Relaxed structures: MgH2SeO5

In MgH2SeO5, a fraction x of the Mg atoms was replaced by Zn. Every composition used one cell of 18 atoms with 2 of these sites, and the atoms and the lattice relaxed.

ZnH2SeO5 (C2/c), relaxed in PBE (VASP):
{"group": "C2/c", "cell": {"a": 7.045, "b": 8.243, "c": 7.768, "beta": 115.36}, "sites": [["H", "8f", 0.0845, 0.05, 0.205], ["O", "4e", 0, 0.1219, 0.25], ["O", "8f", 0.012, 0.3035, 0.5781], ["O", "8f", 0.2177, 0.4649, 0.3426], ["Se", "4e", 0, 0.4181, 0.75], ["Zn", "4d", 0.25, 0.25, 0.5]]}
